Relaxed structures: TaSiC2

One point defect at a time was put into TaSiC2: C vacancy (site 4 of 6); Si-on-Ta antisite (site 3 of 3); C interstitial. The perfect cell has 36 atoms. Its lattice was held, and the atoms relaxed.

A neutral C vacancy (site 4 of 6) in TaSiC2 (P3m1), 36-atom cell, relaxed in PBE (VASP):
{"group": "P31m", "cell": {"a": 5.57, "c": 16.594}, "sites": [["C", "1a", 0, 0, 0.5561], ["C", "2b", "1/3", "2/3", 0.2109], ["C", "2b", "1/3", "2/3", 0.5439], ["C", "3c", 0, 0.3327, 0.8765], ["C", "3c", 0, 0.3423, 0.3604], ["C", "3c", 0, 0.6625, 0.6961], ["C", "3c", 0, 0.6649, 0.0597], ["Si", "1a", 0, 0, 0.3604], ["Si", "1a", 0, 0, 0.6691], ["Si", "2b", "1/3", "2/3", 0.326], ["Si", "2b", "1/3", "2/3", 0.6634], ["Si", "3c", 0, 0.6393, 0.1697], ["Ta", "3c", 0, 0.3208, 0.4929], ["Ta", "3c", 0, 0.3286, 0.0019], ["Ta", "3c", 0, 0.6657, 0.8271]]}

A neutral Si-on-Ta antisite (site 3 of 3) in TaSiC2 (P3m1), 36-atom cell, relaxed in PBE (VASP):
{"group": "P31m", "cell": {"a": 5.57, "c": 16.594}, "sites": [["C", "1a", 0, 0, 0.3617], ["C", "1a", 0, 0, 0.9042], ["C", "2b", "1/3", "2/3", 0.3611], ["C", "2b", "1/3", "2/3", 0.8766], ["C", "3c", 0, 0.3222, 0.0569], ["C", "3c", 0, 0.3336, 0.6963], ["C", "3c", 0, 0.6649, 0.5449], ["C", "3c", 0, 0.6663, 0.2089], ["Si", "1a", 0, 0, 0.0163], ["Si", "3c", 0, 0.3333, 0.1728], ["Si", "3c", 0, 0.6671, 0.3258], ["Si", "3c", 0, 0.6674, 0.6657], ["Ta", "1a", 0, 0, 0.4936], ["Ta", "2b", "1/3", "2/3", 0.0013], ["Ta", "2b", "1/3", "2/3", 0.4918], ["Ta", "3c", 0, 0.3129, 0.829]]}

A neutral C interstitial in TaSiC2 (P3m1), 36-atom cell, relaxed in PBE (VASP):
{"group": "P31m", "cell": {"a": 5.57, "c": 16.594}, "sites": [["C", "1a", 0, 0, 0.0596], ["C", "1a", 0, 0, 0.5372], ["C", "1a", 0, 0, 0.6999], ["C", "2b", "1/3", "2/3", 0.0595], ["C", "2b", "1/3", "2/3", 0.6956], ["C", "3c", 0, 0.2751, 0.5502], ["C", "3c", 0, 0.3331, 0.2087], ["C", "3c", 0, 0.6639, 0.8777], ["C", "3c", 0, 0.6667, 0.3574], ["Si", "1a", 0, 0, 0.1733], ["Si", "2b", "1/3", "2/3", 0.1734], ["Si", "3c", 0, 0.3315, 0.6676], ["Si", "3c", 0, 0.3333, 0.324], ["Ta", "1a", 0, 0, 0.8305], ["Ta", "2b", "1/3", "2/3", 0.8276], ["Ta", "3c", 0, 0.6168, 0.4844], ["Ta", "3c", 0, 0.6667, 0.003]]}
